Relaxed structures from a DFT study of interstitial B in Si2ON2 (Cmc21)

They can include metastable forms and reference structures, such as a clean host or a free molecule. Learned potentials proposed many of the starting structures, and made any amorphous part.

A periodic cell (BN32O16Si32, charge -2, atomic moments summing to 0.4 μB), relaxed in r2SCAN:
81
Lattice="8.8846 -5.5009 0 -8.8846 -5.5009 0 0 -5.5009 -9.712" pbc="T T T"
O -0.007 -15.349 -9.525
O -4.464 -12.611 -9.538
O 4.458 -12.609 -9.548
O -0.008 -9.881 -9.516
N -2.523 -14.431 -8.986
N 2.515 -14.415 -9.001
N -6.945 -11.661 -8.983
N -1.997 -11.677 -8.969
N 2 -11.658 -8.98
N 6.937 -11.673 -8.973
N -2.467 -8.918 -8.986
N 2.453 -8.905 -8.993
Si 1.618 -11.934 -7.262
Si -5.956 -9.072 -7.322
Si -2.853 -9.106 -7.319
Si 2.843 -9.086 -7.325
Si 5.947 -9.085 -7.309
Si -1.589 -6.313 -7.29
Si 1.58 -6.298 -7.3
Si -1.604 -11.957 -7.248
O -4.407 -9.547 -7.149
O 4.392 -9.543 -7.149
O -0.004 -6.634 -7.055
B 0.019 -12.806 -6.67
N -6.945 -10.284 -6.574
N -1.922 -10.327 -6.577
N 1.912 -10.306 -6.582
N 6.923 -10.304 -6.55
N -2.527 -7.571 -6.559
N 2.522 -7.551 -6.568
N -6.041 -7.525 -6.588
N 6.049 -7.542 -6.575
O 0.043 -13.913 -5.821
Si -1.567 -10.205 -4.913
Si 1.557 -10.184 -4.918
Si -5.952 -7.414 -4.888
Si -2.854 -7.417 -4.868
Si 2.828 -7.378 -4.873
Si 5.929 -7.425 -4.88
Si -1.514 -4.579 -4.889
Si 1.426 -4.502 -4.934
O -0.007 -9.879 -4.595
O -4.405 -7.131 -4.495
O 4.386 -7.106 -4.5
N 1.944 -6.107 -4.173
O -0.033 -4.63 -4.228
N -2.015 -11.678 -4.135
N 2.011 -11.656 -4.14
N -6.414 -8.891 -4.132
N -2.466 -8.94 -4.138
N 2.445 -8.91 -4.147
N 6.366 -8.913 -4.124
N -1.988 -6.149 -4.147
Si -2.871 -9.071 -2.472
Si 2.846 -9.048 -2.481
Si -7.302 -6.307 -2.488
Si -1.576 -6.312 -2.493
Si 1.551 -6.288 -2.517
Si 7.295 -6.322 -2.482
Si -2.876 -3.576 -2.459
Si 2.849 -3.565 -2.474
O -0.003 -12.114 -2.278
O -4.453 -9.379 -2.237
O 4.424 -9.37 -2.227
O -0.009 -6.662 -2.213
N -1.97 -10.325 -1.697
N 1.947 -10.305 -1.707
N -6.416 -7.558 -1.706
N -2.491 -7.568 -1.712
N 6.415 -7.574 -1.698
N 2.476 -7.541 -1.727
N -1.973 -4.825 -1.695
N 1.941 -4.805 -1.707
Si 2.868 -7.398 -0.053
Si -2.877 -7.414 -0.036
Si -1.587 -4.7 -0.017
Si 1.574 -4.686 -0.026
Si 7.297 -4.66 -0.023
Si -7.309 -4.648 -0.031
Si -2.85 -1.921 -0.031
Si 2.842 -1.911 -0.037

A periodic cell (BN32O16Si32, charge +2, atomic moments summing to 0.6 μB), relaxed in r2SCAN:
81
Lattice="8.8846 -5.5009 0 -8.8846 -5.5009 0 0 -5.5009 -9.712" pbc="T T T"
Si -2.899 -12.946 -9.708
Si 2.898 -12.947 -9.709
Si -1.661 -10.194 -9.658
Si 1.663 -10.194 -9.657
O 0 -15.323 -9.546
O -4.458 -12.586 -9.456
O 4.457 -12.587 -9.456
N -2.497 -14.431 -8.957
N 2.496 -14.43 -8.955
N -6.965 -11.682 -8.962
N -1.944 -11.692 -8.968
N 1.945 -11.692 -8.967
N 6.964 -11.681 -8.962
N -2.518 -8.933 -8.964
N 2.519 -8.933 -8.963
Si -1.577 -11.828 -7.267
Si 1.577 -11.828 -7.267
Si -6.032 -9.087 -7.282
Si -2.901 -9.078 -7.268
Si 2.9 -9.079 -7.265
Si 6.031 -9.085 -7.283
Si -1.564 -6.34 -7.286
Si 1.563 -6.34 -7.286
O 0 -12.138 -7.083
O -4.463 -9.427 -7.038
O 4.462 -9.427 -7.038
O -0.001 -6.702 -7.028
N -2.494 -13.068 -6.539
N 2.494 -13.068 -6.539
N -6.971 -10.323 -6.538
N -1.938 -10.306 -6.54
N 1.937 -10.307 -6.537
N 6.97 -10.322 -6.54
N -2.528 -7.564 -6.539
N 2.526 -7.564 -6.538
Si -1.568 -10.139 -4.854
Si 1.569 -10.139 -4.851
Si -6.05 -7.402 -4.867
Si -2.924 -7.428 -4.87
Si 2.924 -7.427 -4.869
Si 6.051 -7.401 -4.867
Si -1.567 -4.695 -4.874
Si 1.568 -4.694 -4.872
O 0 -9.764 -4.617
O -4.484 -7.089 -4.597
O 4.484 -7.09 -4.598
O 0 -4.439 -4.545
N -1.909 -11.664 -4.113
N 1.909 -11.666 -4.112
N -6.443 -8.916 -4.123
N -2.568 -8.939 -4.098
N 2.566 -8.938 -4.097
N 6.445 -8.916 -4.125
N -1.986 -6.192 -4.109
N 1.987 -6.192 -4.107
Si -1.549 -6.454 -2.49
Si 1.549 -6.453 -2.488
Si -2.775 -3.529 -2.474
Si 2.775 -3.529 -2.471
Si -2.987 -9.1 -2.431
Si 2.987 -9.101 -2.43
Si -7.315 -6.274 -2.434
Si 7.314 -6.274 -2.434
O 0 -6.873 -2.252
O -4.306 -3.972 -2.15
O -0.001 -12.003 -2.133
O 4.307 -3.97 -2.15
N -2.036 -10.304 -1.667
N 2.036 -10.305 -1.665
N -6.437 -7.561 -1.673
N -2.59 -7.55 -1.687
N 2.589 -7.551 -1.688
N 6.436 -7.561 -1.674
N -1.562 -4.759 -1.744
N 1.561 -4.759 -1.742
B -0.001 -4.141 -1.564
Si -7.309 -4.663 -0.012
Si 7.31 -4.663 -0.014
O 0.001 -4.259 -0.024
Si -2.857 -1.893 -0.008
Si 2.856 -1.893 -0.008

A periodic cell (BN32O16Si32, atomic moments summing to 0.7 μB), relaxed in r2SCAN:
81
Lattice="8.8846 -5.5009 0 -8.8846 -5.5009 0 0 -5.5009 -9.712" pbc="T T T"
Si -2.913 -12.895 -9.704
Si 2.922 -12.892 -9.703
Si -7.305 -10.11 -9.695
Si -1.579 -10.142 -9.682
Si 1.584 -10.14 -9.683
Si 7.313 -10.112 -9.695
Si -2.817 -7.369 -9.689
Si 2.825 -7.368 -9.688
O 0.004 -15.292 -9.546
O -4.482 -12.583 -9.458
O 4.492 -12.581 -9.46
O 0.003 -9.919 -9.419
N -2.514 -14.387 -8.929
N 2.522 -14.385 -8.93
N -6.953 -11.616 -8.921
N -2.062 -11.617 -8.931
N 2.07 -11.614 -8.931
N 6.963 -11.619 -8.922
N -2.43 -8.862 -8.923
N 2.433 -8.86 -8.924
Si -1.769 -11.795 -7.25
Si 1.775 -11.793 -7.251
Si -5.951 -9.046 -7.26
Si -2.834 -9.015 -7.263
Si 2.841 -9.014 -7.264
Si 5.957 -9.05 -7.26
O 0.003 -13.943 -7.162
Si -1.575 -6.254 -7.243
Si 1.584 -6.252 -7.243
B 0.004 -12.704 -7.104
O -4.385 -9.431 -7.071
O 4.391 -9.435 -7.077
O 0.005 -6.54 -6.977
N -6.857 -10.278 -6.475
N -1.931 -10.265 -6.498
N 1.937 -10.263 -6.498
N 6.864 -10.28 -6.473
N -6.137 -7.499 -6.499
N -2.487 -7.516 -6.491
N 2.498 -7.514 -6.491
N 6.143 -7.501 -6.5
Si -1.571 -10.144 -4.824
Si 1.578 -10.143 -4.825
Si -5.934 -7.383 -4.801
Si -2.829 -7.374 -4.809
Si 2.837 -7.373 -4.809
Si 5.941 -7.386 -4.802
Si -1.568 -4.617 -4.828
Si 1.575 -4.616 -4.828
O 0.003 -9.845 -4.57
O 0.004 -4.284 -4.588
O -4.384 -7.044 -4.471
O 4.392 -7.045 -4.468
N -1.965 -11.655 -4.091
N 1.974 -11.652 -4.09
N -6.371 -8.887 -4.072
N -2.479 -8.896 -4.072
N 2.484 -8.894 -4.073
N 6.378 -8.889 -4.07
N -1.894 -6.139 -4.068
N 1.903 -6.137 -4.068
Si -2.877 -9.039 -2.406
Si 2.883 -9.036 -2.406
Si -7.303 -6.279 -2.416
Si -1.56 -6.288 -2.392
Si 1.567 -6.287 -2.391
Si 7.311 -6.281 -2.416
Si -2.856 -3.535 -2.396
Si 2.862 -3.533 -2.397
O 0.004 -12.08 -2.197
O -4.45 -9.351 -2.153
O 4.455 -9.35 -2.154
O 0.003 -6.625 -2.106
N -1.971 -10.286 -1.651
N 1.977 -10.284 -1.652
N -2.503 -7.528 -1.653
N 2.511 -7.525 -1.652
N -6.413 -7.529 -1.647
N 6.423 -7.532 -1.647
N -1.934 -4.776 -1.644
N 1.94 -4.774 -1.645

A periodic cell (BN32O16Si32, charge +3), relaxed in HSE06:
81
Lattice="8.8846 -5.5009 0 -8.8846 -5.5009 0 0 -5.5009 -9.712" pbc="T T T"
Si 1.522 -10.182 -9.702
Si -7.186 -10.103 -9.662
Si 2.757 -7.437 -9.699
O 4.519 -12.553 -9.454
O -4.525 -12.867 -9.417
O -0.053 -10.099 -9.413
O -0.037 -15.027 -9.26
N -2.227 -11.601 -8.977
N 2.591 -14.385 -8.909
N -2.186 -14.291 -8.857
N 2.093 -11.652 -8.939
N 6.997 -11.667 -8.946
N -6.962 -11.622 -8.929
N -2.428 -8.896 -8.948
N 2.289 -8.88 -8.91
B -0.719 -13.959 -8.544
O -0.348 -12.937 -7.772
Si -1.777 -11.913 -7.368
Si 2.079 -11.767 -7.294
O 4.394 -9.471 -7.273
Si -2.775 -9.103 -7.285
Si 2.816 -9.017 -7.298
Si -5.903 -9.11 -7.236
Si 5.945 -9.1 -7.195
Si -1.547 -6.331 -7.246
Si 1.593 -6.29 -7.234
O -4.342 -9.452 -7.016
O 0.024 -6.594 -7.009
N -1.813 -10.398 -6.57
N -6.901 -10.286 -6.498
N 1.972 -10.317 -6.49
N 6.917 -10.315 -6.514
N -6.287 -7.586 -6.461
N -2.444 -7.595 -6.52
N 6.223 -7.57 -6.49
N 2.52 -7.542 -6.497
Si -1.536 -10.214 -4.861
Si 1.591 -10.174 -4.799
Si -5.96 -7.422 -4.752
Si -2.828 -7.438 -4.848
Si 2.848 -7.392 -4.806
Si 5.949 -7.417 -4.794
Si -1.572 -4.661 -4.827
Si 1.561 -4.644 -4.825
O 0.021 -9.875 -4.602
O -4.392 -7.095 -4.573
O -0.01 -4.282 -4.637
O 4.404 -7.055 -4.508
N -1.935 -11.706 -4.103
N 1.98 -11.67 -4.05
N -2.48 -8.969 -4.124
N -6.38 -8.928 -4.06
N 2.494 -8.917 -4.078
N 6.333 -8.947 -4.1
N -1.9 -6.193 -4.106
N 1.89 -6.166 -4.08
Si -2.897 -9.089 -2.467
Si 2.864 -9.058 -2.412
Si 7.316 -6.356 -2.44
Si -7.326 -6.31 -2.39
Si -1.563 -6.331 -2.434
Si 1.544 -6.322 -2.406
Si -2.901 -3.591 -2.425
Si 2.859 -3.585 -2.391
O -4.449 -9.419 -2.153
O -0.007 -12.121 -2.139
O 4.419 -9.409 -2.128
O -0.013 -6.688 -2.111
N -1.944 -10.316 -1.672
N -6.412 -7.559 -1.654
N -2.533 -7.577 -1.696
N 2.503 -7.551 -1.655
N 6.397 -7.581 -1.677
N -1.959 -4.825 -1.693
N 1.891 -10.272 -1.624
N 1.914 -4.813 -1.645
Si -2.984 -7.358 -0.082
Si 2.975 -7.406 -0.03
Si -1.626 -4.675 -0.027
Si 7.272 -4.731 -0.042
Si -2.817 -1.926 -0.009

A periodic cell (BN32O16Si32, charge +2, net moment 1 μB), relaxed in HSE06:
81
Lattice="8.8846 -5.5009 0 -8.8846 -5.5009 0 0 -5.5009 -9.712" pbc="T T T"
Si -7.317 -10.156 -9.697
Si 7.309 -10.164 -9.686
Si -2.879 -7.434 -9.687
Si 2.862 -7.416 -9.693
O -0.007 -15.334 -9.484
O -4.45 -12.59 -9.508
O 4.448 -12.586 -9.477
O -0.003 -9.847 -9.488
N -2.525 -14.438 -8.97
N 2.505 -14.421 -8.968
N -6.948 -11.67 -8.961
N -1.955 -11.687 -8.977
N 1.958 -11.668 -8.964
N 6.969 -11.698 -8.976
N -2.504 -8.946 -8.973
N 2.491 -8.921 -8.955
Si -1.565 -11.859 -7.326
Si 1.578 -11.834 -7.306
Si -6.011 -9.075 -7.297
Si -2.883 -9.081 -7.315
Si 2.879 -9.064 -7.296
Si 6.006 -9.111 -7.301
Si -1.537 -6.343 -7.3
Si 1.586 -6.317 -7.285
O 0.003 -12.161 -7.09
O -4.44 -9.401 -7.035
O 4.439 -9.418 -7.02
O 0.024 -6.663 -7.029
N -2.496 -13.09 -6.552
N -1.95 -10.336 -6.557
N 2.517 -13.058 -6.542
N -6.934 -10.309 -6.538
N 1.93 -10.304 -6.546
N 6.947 -10.34 -6.549
N -2.449 -7.598 -6.549
N 2.528 -7.553 -6.535
Si -1.657 -10.156 -4.923
Si 1.71 -10.211 -4.882
Si -5.936 -7.457 -4.89
Si 5.973 -7.519 -4.91
Si -2.807 -7.415 -4.888
Si 2.86 -7.384 -4.864
Si -1.544 -4.686 -4.882
Si 1.574 -4.651 -4.87
O 0.001 -10.422 -4.56
O -4.372 -7.174 -4.634
O 4.454 -7.102 -4.579
O 0.007 -4.322 -4.622
B -0.303 -11.915 -4.175
N -1.89 -11.745 -4.127
N 2.175 -11.644 -4.08
N 6.386 -8.964 -4.112
N -6.386 -8.916 -4.105
N -2.404 -8.923 -4.091
N 2.406 -8.883 -4.098
N -1.899 -6.192 -4.118
N 1.953 -6.153 -4.104
O -0.018 -12.087 -2.719
Si -7.157 -6.307 -2.45
Si 2.842 -9.052 -2.428
Si -2.861 -9.048 -2.422
Si -1.546 -6.328 -2.439
Si 1.58 -6.311 -2.432
Si 7.172 -6.322 -2.36
Si -2.891 -3.626 -2.445
Si 2.87 -3.589 -2.439
O -4.428 -9.379 -2.232
O 4.413 -9.405 -2.236
O 0.016 -6.649 -2.183
N -1.952 -10.321 -1.665
N 1.913 -10.312 -1.675
N -2.475 -7.566 -1.682
N 2.502 -7.556 -1.677
N 6.391 -7.61 -1.66
N -1.953 -4.831 -1.684
N 1.959 -4.813 -1.672
N -6.437 -7.593 -1.65
Si -2.882 -7.42 -0.015
Si 2.874 -7.407 -0.006
Si -1.569 -4.68 -0.015
Si 1.573 -4.664 -0.003

A periodic cell (BN32O16Si32, charge +1), relaxed in HSE06:
81
Lattice="8.8846 -5.5009 0 -8.8846 -5.5009 0 0 -5.5009 -9.712" pbc="T T T"
Si 2.811 -12.853 -9.673
Si -7.315 -10.164 -9.705
Si 1.499 -10.124 -9.674
Si 2.882 -7.418 -9.661
O -0.017 -15.442 -9.459
O 4.408 -12.552 -9.477
O -4.423 -12.657 -9.397
O -0.086 -9.795 -9.44
N -2.703 -8.995 -9.206
N -1.89 -11.779 -9.084
N -2.516 -14.522 -8.97
N -1.951 -6.293 -8.976
N 2.371 -14.352 -8.939
N -6.878 -11.639 -8.918
N 1.901 -11.613 -8.889
N 2.424 -8.897 -8.894
Si -3.171 -9.154 -7.611
Si -1.612 -11.907 -7.405
Si 5.991 -9.167 -7.299
Si -6.228 -9.012 -7.275
Si -1.507 -6.44 -7.333
Si 1.615 -6.326 -7.259
Si 1.513 -11.735 -7.215
Si 2.856 -9.049 -7.233
O -4.637 -9.291 -7.077
O 0.048 -6.748 -7.063
O -0.067 -11.99 -6.984
N -2.161 -10.331 -6.955
O 4.419 -9.455 -7.038
N -2.467 -13.139 -6.58
N -2.251 -7.941 -6.558
N -1.996 -4.973 -6.553
N 2.347 -13.035 -6.479
N -7.029 -10.301 -6.5
N 2.578 -7.52 -6.484
N 1.898 -10.243 -6.419
B -1.474 -9.308 -6.285
Si -6.005 -7.45 -4.852
Si 6.117 -7.391 -4.89
O -4.389 -7.247 -4.867
Si -1.601 -4.744 -4.881
Si -2.826 -7.563 -4.846
Si 2.998 -7.353 -4.817
Si 1.545 -4.677 -4.814
Si 1.756 -10.134 -4.703
O 4.568 -6.96 -4.63
O -0.04 -4.417 -4.596
Si -1.208 -10.048 -4.547
N -1.743 -11.679 -4.169
N 6.378 -8.957 -4.165
N -6.425 -8.922 -4.063
N 2.712 -8.875 -4.062
N -1.96 -6.269 -4.145
N 1.998 -6.163 -4.066
N 2.149 -11.661 -4.021
O 0.295 -9.857 -4.006
N -2.459 -8.991 -3.989
Si -1.579 -6.412 -2.461
Si 7.406 -6.358 -2.466
Si -2.84 -3.602 -2.484
Si -2.92 -9.155 -2.364
Si 2.941 -9.034 -2.364
Si -7.228 -6.312 -2.383
Si 1.557 -6.329 -2.41
Si 2.834 -3.592 -2.386
O 0.082 -12.16 -2.155
O -0.007 -6.73 -2.228
O 4.396 -3.985 -2.154
O 4.498 -9.381 -2.101
N 6.42 -7.574 -1.775
N -1.914 -4.869 -1.768
N -1.95 -10.391 -1.666
N -2.545 -7.622 -1.687
N 2.018 -10.299 -1.635
N -6.344 -7.576 -1.62
N 2.501 -7.533 -1.634
N 1.864 -4.804 -1.636
Si -1.611 -4.725 -0.092
Si -2.935 -1.916 -0.138
Si -2.88 -7.508 -0.023
Si 7.307 -4.755 0

A periodic cell (BN32O16Si32, net moment 1 μB), relaxed in HSE06:
81
Lattice="8.8846 -5.5009 0 -8.8846 -5.5009 0 0 -5.5009 -9.712" pbc="T T T"
Si -2.863 -12.969 -9.681
Si 2.856 -12.967 -9.679
Si -7.311 -10.222 -9.7
Si -1.567 -10.216 -9.675
Si 1.56 -10.214 -9.675
Si 7.303 -10.223 -9.699
Si -2.883 -7.467 -9.69
Si 2.877 -7.464 -9.689
O -0.004 -15.43 -9.484
O -4.435 -12.658 -9.442
O 4.43 -12.659 -9.442
O -0.004 -9.884 -9.395
N -2.466 -14.471 -8.929
N 2.456 -14.469 -8.93
N -6.91 -11.715 -8.933
N -1.943 -11.727 -8.928
N 1.938 -11.724 -8.926
N 6.903 -11.717 -8.934
N -2.508 -8.975 -8.934
N 2.5 -8.973 -8.936
Si -1.584 -11.863 -7.255
Si 1.579 -11.862 -7.254
Si -6.069 -9.133 -7.261
Si -2.924 -9.111 -7.275
Si 2.915 -9.108 -7.276
Si 6.061 -9.135 -7.26
Si -1.58 -6.392 -7.267
Si 1.572 -6.391 -7.266
O -0.004 -6.705 -7.121
O -0.003 -12.078 -6.995
O -4.493 -9.416 -7.037
O 4.484 -9.414 -7.035
N -2.429 -13.147 -6.494
N 2.425 -13.144 -6.493
N -2.077 -10.393 -6.503
N 2.07 -10.39 -6.503
N -2.522 -7.62 -6.502
N 2.514 -7.618 -6.5
N -1.933 -4.888 -6.491
N 1.923 -4.885 -6.492
Si -1.791 -10.211 -4.823
Si 1.785 -10.209 -4.823
Si -6.049 -7.488 -4.835
Si -2.934 -7.456 -4.832
Si 2.927 -7.452 -4.832
Si 6.042 -7.489 -4.837
Si -1.583 -4.748 -4.814
Si 1.574 -4.746 -4.815
B -0.004 -9.322 -4.68
O -0.003 -8.088 -4.739
O 4.493 -7.072 -4.653
O -4.499 -7.077 -4.647
O -0.005 -4.465 -4.553
N -1.944 -11.739 -4.068
N 1.938 -11.736 -4.067
N -6.403 -8.984 -4.061
N -2.749 -9 -4.067
N 2.743 -8.997 -4.068
N 6.391 -8.986 -4.061
N -2.029 -6.223 -4.046
N 2.021 -6.221 -4.045
Si -2.952 -9.119 -2.371
Si 2.945 -9.116 -2.372
Si -7.313 -6.358 -2.395
Si -1.575 -6.386 -2.4
Si 1.568 -6.385 -2.399
Si 7.306 -6.36 -2.397
Si -2.836 -3.629 -2.38
Si 2.828 -3.627 -2.381
O -0.004 -6.711 -2.165
O -0.003 -12.15 -2.149
O 4.382 -3.951 -2.046
O -4.391 -3.95 -2.043
N -1.978 -10.354 -1.66
N 1.969 -10.35 -1.661
N -6.411 -7.609 -1.642
N -2.511 -7.617 -1.642
N 2.505 -7.615 -1.64
N 6.406 -7.611 -1.642
N -1.905 -4.867 -1.638
N 1.897 -4.865 -1.638

A periodic cell (BN32O16Si32, charge -1), relaxed in HSE06:
81
Lattice="8.8846 -5.5009 0 -8.8846 -5.5009 0 0 -5.5009 -9.712" pbc="T T T"
O -0.009 -15.336 -9.524
O -4.484 -12.637 -9.535
O 4.474 -12.639 -9.536
O -0.008 -9.94 -9.502
N -2.504 -14.418 -8.974
N 2.484 -14.41 -8.978
N -6.952 -11.658 -8.973
N -2.063 -11.657 -8.986
N 6.94 -11.666 -8.973
N 2.056 -11.646 -8.987
N -2.445 -8.906 -8.978
N 2.428 -8.899 -8.981
Si -1.731 -11.877 -7.289
Si 1.716 -11.869 -7.293
Si -5.972 -9.08 -7.31
Si -2.87 -9.078 -7.32
Si 2.854 -9.07 -7.323
Si 5.953 -9.089 -7.306
Si -1.586 -6.315 -7.293
Si 1.574 -6.31 -7.294
O -4.419 -9.526 -7.161
O 4.399 -9.53 -7.161
O -0.006 -6.643 -7.054
B -0.004 -12.64 -6.788
N -1.972 -10.309 -6.554
N 1.953 -10.3 -6.558
N -2.534 -7.56 -6.551
N 2.525 -7.552 -6.551
N -6.071 -7.532 -6.58
N 6.058 -7.542 -6.578
N -6.94 -10.301 -6.549
N 6.923 -10.308 -6.543
O 0.008 -13.638 -5.979
Si -1.586 -10.192 -4.896
Si 1.57 -10.186 -4.899
Si -5.971 -7.433 -4.88
Si -2.871 -7.424 -4.863
Si 2.855 -7.414 -4.862
Si 5.953 -7.439 -4.878
Si -1.553 -4.645 -4.877
Si 1.531 -4.634 -4.883
O -0.009 -9.905 -4.644
O -4.421 -7.134 -4.502
O 4.407 -7.13 -4.5
O -0.01 -4.567 -4.416
N -2 -11.684 -4.139
N 1.988 -11.676 -4.138
N -6.401 -8.924 -4.125
N -2.476 -8.936 -4.125
N 2.455 -8.927 -4.128
N 6.379 -8.932 -4.123
N -1.979 -6.17 -4.131
N 1.962 -6.159 -4.133
Si -2.876 -9.077 -2.461
Si 2.858 -9.069 -2.465
Si -7.311 -6.317 -2.478
Si -1.578 -6.323 -2.472
Si 1.562 -6.318 -2.474
Si 7.298 -6.324 -2.478
Si -2.871 -3.58 -2.457
Si 2.854 -3.573 -2.46
O -0.006 -12.114 -2.259
O -4.453 -9.383 -2.22
O 4.434 -9.383 -2.22
O -0.007 -6.658 -2.216
N -1.971 -10.328 -1.695
N 1.952 -10.319 -1.698
N -6.427 -7.57 -1.702
N -2.495 -7.573 -1.706
N 2.484 -7.565 -1.706
N 6.417 -7.578 -1.702
N -1.96 -4.824 -1.698
N 1.94 -4.816 -1.703
Si -2.906 -7.424 -0.043
Si 2.894 -7.417 -0.044
Si -7.317 -4.651 -0.026
Si -1.591 -4.691 -0.023
Si 1.576 -4.685 -0.027
Si 7.3 -4.656 -0.024
Si -2.834 -1.919 -0.033
Si 2.822 -1.912 -0.033

A periodic cell (BN32O16Si32, charge -2, net moment 1 μB), relaxed in HSE06:
81
Lattice="8.8846 -5.5009 0 -8.8846 -5.5009 0 0 -5.5009 -9.712" pbc="T T T"
Si -2.932 -12.9 -9.709
Si 1.601 -10.291 -9.704
Si -1.569 -10.169 -9.694
O -4.499 -12.532 -9.579
O 4.479 -12.493 -9.585
Si 7.308 -10.036 -9.648
O 0.02 -9.921 -9.484
B 0.13 -14.825 -9.125
N -6.938 -11.78 -9.002
N 1.9 -11.842 -9.045
N 6.941 -11.638 -8.975
N -5.994 -9.058 -9.027
N 2.539 -9.037 -8.986
N -2.476 -8.893 -8.951
N 6.149 -8.917 -8.958
N -2.008 -11.658 -8.928
O 0.3 -13.749 -8.212
Si 1.176 -12.478 -7.58
Si -5.942 -9.159 -7.316
Si 2.81 -9.214 -7.271
Si 5.93 -9.056 -7.275
Si -2.853 -9.013 -7.27
Si 1.582 -6.388 -7.339
Si -1.552 -6.263 -7.319
Si -1.664 -11.785 -7.242
O 4.402 -9.425 -6.952
O 0.001 -6.632 -7.039
O -4.389 -9.346 -6.915
O -0.124 -11.884 -6.792
N 2.383 -13.22 -6.572
N -6.837 -10.425 -6.565
N 1.935 -10.442 -6.595
N 2.46 -7.645 -6.565
N -2.577 -13.044 -6.52
N -2.02 -10.274 -6.502
N 6.91 -10.28 -6.539
N -2.463 -7.51 -6.536
Si 1.558 -10.278 -4.987
Si -1.573 -10.15 -4.855
Si -6.072 -7.477 -4.938
Si 2.841 -7.52 -4.9
Si -2.891 -7.398 -4.875
Si 1.609 -4.752 -4.912
Si -1.564 -4.66 -4.883
Si 5.993 -7.408 -4.841
O -4.485 -7.145 -4.713
O 0.029 -4.423 -4.695
O 0 -9.89 -4.611
O 4.409 -7.174 -4.598
N 2.478 -9.027 -4.153
N 1.917 -11.762 -4.138
N -2.01 -11.641 -4.082
N -6.39 -9 -4.139
N -2.463 -8.882 -4.091
N 6.473 -8.893 -4.095
N 1.946 -6.256 -4.13
N -2.004 -6.14 -4.093
Si 2.898 -9.16 -2.502
Si -7.295 -6.373 -2.462
Si 1.588 -6.406 -2.454
Si 2.852 -3.644 -2.466
Si -2.863 -9.062 -2.425
Si -1.578 -6.326 -2.433
Si 7.307 -6.278 -2.416
Si -2.819 -3.564 -2.437
O 4.496 -9.397 -2.276
O -0.003 -12.099 -2.213
O -4.443 -9.389 -2.237
O -0.005 -6.669 -2.245
N 2.087 -10.428 -1.699
N -6.457 -7.671 -1.699
N 2.513 -7.662 -1.728
N -2.5 -7.551 -1.661
N 6.441 -7.569 -1.675
N 1.98 -4.909 -1.686
N -1.928 -4.817 -1.66
N -1.975 -10.299 -1.646
Si 2.946 -7.501 -0.061
Si -7.162 -4.685 -0.003
Si 2.846 -2.017 -0.034
Si -2.841 -1.876 -0.016

A periodic cell (BN32O16Si32, charge -3), relaxed in HSE06:
81
Lattice="8.8846 -5.5009 0 -8.8846 -5.5009 0 0 -5.5009 -9.712" pbc="T T T"
Si 1.593 -10.316 -9.652
Si -2.829 -7.373 -9.703
O -4.493 -12.539 -9.622
Si -7.232 -10.27 -9.638
O 4.471 -12.511 -9.525
O 0.022 -9.909 -9.478
N 7.015 -11.618 -9.104
N -2.709 -14.396 -9.014
N 1.847 -11.893 -9.014
N -2.003 -11.646 -8.962
N -6.111 -9.062 -9.002
N 2.569 -9.075 -8.951
N -2.479 -8.897 -8.978
N 2.002 -6.335 -8.947
B 0.019 -15.171 -8.806
O 0.187 -13.873 -8.161
Si -0.946 -5.637 -7.715
Si 1.099 -12.648 -7.618
Si -1.663 -11.741 -7.271
Si -5.93 -9.192 -7.291
Si 5.984 -9.026 -7.314
Si -2.844 -8.938 -7.262
Si 1.655 -6.433 -7.279
Si 2.874 -9.225 -7.227
O -4.384 -9.449 -7.007
O 4.472 -9.444 -6.978
O 0.071 -6.704 -6.987
O -0.1 -11.858 -6.88
N 2.344 -13.255 -6.559
N -2.592 -12.995 -6.555
N 7.004 -10.19 -6.579
N -2.557 -7.481 -6.577
N -6.81 -10.451 -6.518
N 2 -10.393 -6.505
N -1.997 -10.246 -6.529
N 2.563 -7.653 -6.518
Si -2.928 -7.383 -4.986
Si 1.551 -10.254 -4.941
Si -1.588 -10.114 -4.881
Si -6.103 -7.463 -4.922
Si 6.01 -7.407 -4.867
Si 1.609 -4.767 -4.881
Si -1.57 -4.685 -4.916
Si 2.871 -7.532 -4.843
O -4.532 -7.128 -4.668
O 0.027 -4.469 -4.665
O -0.014 -9.858 -4.6
O 4.436 -7.188 -4.543
N 1.87 -11.761 -4.101
N -1.993 -11.637 -4.125
N -6.428 -8.991 -4.11
N 2.461 -9.017 -4.078
N -2.513 -8.867 -4.134
N 6.469 -8.899 -4.121
N 1.975 -6.259 -4.09
N -2.041 -6.139 -4.12
Si -2.908 -9.015 -2.492
Si -1.589 -6.305 -2.478
Si -2.84 -3.558 -2.457
Si 2.879 -9.178 -2.437
Si -7.349 -6.378 -2.429
Si 1.585 -6.414 -2.423
Si 7.262 -6.275 -2.449
Si 2.816 -3.641 -2.443
O 4.48 -9.444 -2.252
O -0.014 -6.674 -2.255
O -0.055 -12.108 -2.185
O -4.476 -9.345 -2.222
N -2.01 -10.257 -1.756
N -6.51 -7.68 -1.665
N 2.508 -7.669 -1.684
N -2.504 -7.53 -1.696
N 6.368 -7.547 -1.698
N -1.909 -4.793 -1.688
N 2.014 -10.427 -1.643
N 1.982 -4.926 -1.642
Si -1.603 -10.028 -0.08
Si 2.941 -7.513 -0.021
Si -2.923 -7.378 -0.034
Si -1.571 -4.647 -0.001
Si 2.861 -2.058 -0.017
